Crystal record: Ba2Au5Sb3 (P-4m2)

This crystal was derived from Ba2Au5As3 (P-4m2) by replacing As by Sb.

r2SCAN: meta-GGA DFT (VASP), gave the structure
PBEsol: plane-wave DFT (GPAW), relaxed for itself
PET-OMat-S: machine-learned potential, relaxed for itself

Computing times, on virtual CPUs of a shared Intel Xeon server
Method | k-points | One run
r2SCAN (VASP) | 7×7×4 | not given
PBEsol (GPAW) | 7×7×4 | 2.7 min on 4 CPUs
MS0 (VASP) | 7×7×4 | not given
HSE06 (VASP) | 6×6×4 | not given
PET-OMat-S | n/a | under 1 s on 1 CPU
One run is the wall time to compute the 10-atom cell from scratch, at fixed geometry with those k-points, plus any analysis of its bands, orbitals and charges, which differs between methods. HSE06 (VASP) takes its exact exchange from every second k-point along each axis.

A machine-learned potential finds that this structure, once disturbed, distorts and gains at least 6 meV per atom. The density of states is a broadened average over interpolated bands, and can be 20% or more from the value at the Fermi level itself.

The crystal is tetragonal, P-4m2 (No. 115), with a = 5.256 Å, c = 9.911 Å. Its sites are Sb 1d (0, 0, 1/2), 2g (1/2, 0, 0.377); Ba 2g (0, 1/2, 0.236); Au 1a (0, 0, 0), 1b (1/2, 1/2, 0), 1c (1/2, 1/2, 1/2), 2g (1/2, 0, 0.104).

Property | Method and value
Formation energy (eV/atom) | r2SCAN gives −0.513, PBEsol gives −0.432, PET-OMat-S gives −0.453
Volume per atom (Å³) | r2SCAN gives 27.38, PBEsol gives 26.58, PET-OMat-S gives 28.21
Density of states within 0.4 eV of E_F (states/eV per atom) | r2SCAN gives 0.31, PBEsol gives 0.36

It has no band gap in r2SCAN. It has none in HSE06 either.

At 0 K, PET-OMat-S finds a vibration that is very soft or unstable.